Relaxed structures: PbGe2F6

In PbGe2F6, every F atom was replaced by H, Cl or Br. Each began in the structure of PbGe2F6, and the atoms and the lattice relaxed within its symmetry.

PbGe2F6 (C2/m), relaxed in r2SCAN (VASP):
{"group": "C2/m", "cell": {"a": 9.965, "b": 6.815, "c": 4.516, "beta": 99.63}, "sites": [["F", "4i", 0.144, 0, 0.5843], ["F", "8j", 0.1386, 0.304, 0.1536], ["Ge", "4i", 0.1657, 0.5, 0.4414], ["Pb", "2a", 0, 0, 0]]}

PbGe2F6 (C2/m), relaxed in PBEsol (GPAW):
{"group": "C2/m", "cell": {"a": 10.0, "b": 6.806, "c": 4.507, "beta": 99.6}, "sites": [["F", "4i", 0.1431, 0, 0.5863], ["F", "8j", 0.1383, 0.3014, 0.1495], ["Ge", "4i", 0.1662, 0.5, 0.4392], ["Pb", "2a", 0, 0, 0]]}

PbGe2H6 (C2/m), unstable to distortion according to a learned potential, relaxed in r2SCAN (VASP):
{"group": "C2/m", "cell": {"a": 6.712, "b": 6.593, "c": 6.057, "beta": 119.9}, "sites": [["Ge", "4i", 0.1586, 0.5, 0.3852], ["H", "4i", 0.1841, 0, 0.7461], ["H", "8j", 0.0063, 0.3219, 0.7885], ["Pb", "2a", 0, 0, 0]]}

PbGe2H6 (C2/m), unstable to distortion according to a learned potential, relaxed in PBEsol (GPAW):
{"group": "C2/m", "cell": {"a": 6.41, "b": 6.427, "c": 6.137, "beta": 121.12}, "sites": [["Ge", "4i", 0.1544, 0.5, 0.3858], ["H", "4i", 0.178, 0, 0.7447], ["H", "8j", 0.0272, 0.3156, 0.7976], ["Pb", "2a", 0, 0, 0]]}

PbGe2Cl6 (C2/m), unstable to distortion according to a learned potential, relaxed in r2SCAN (VASP):
{"group": "C2/m", "cell": {"a": 13.05, "b": 7.629, "c": 6.502, "beta": 107.88}, "sites": [["Cl", "4i", 0.1449, 0, 0.7403], ["Cl", "8j", 0.1292, 0.28, 0.2537], ["Ge", "4i", 0.173, 0.5, 0.0445], ["Pb", "2a", 0, 0, 0]]}

PbGe2Cl6 (C2/m), unstable to distortion according to a learned potential, relaxed in PBEsol (GPAW):
{"group": "C2/m", "cell": {"a": 12.886, "b": 7.55, "c": 6.642, "beta": 107.53}, "sites": [["Cl", "4i", 0.1485, 0, 0.7535], ["Cl", "8j", 0.125, 0.2785, 0.2549], ["Ge", "4i", 0.1666, 0.5, 0.0442], ["Pb", "2a", 0, 0, 0]]}

PbGe2Br6 (C2/m), relaxed in PBEsol (GPAW) (doubtful: it relaxed to a cell whose proportions differ from the given one's by over 8%):
{"group": "C2/m", "cell": {"a": 14.531, "b": 7.966, "c": 6.822, "beta": 105.74}, "sites": [["Br", "4i", 0.116, 0, 0.6952], ["Br", "8j", 0.1637, 0.2342, 0.1837], ["Ge", "4i", 0.2481, 0.5, 0.9865], ["Pb", "2a", 0, 0, 0]]}
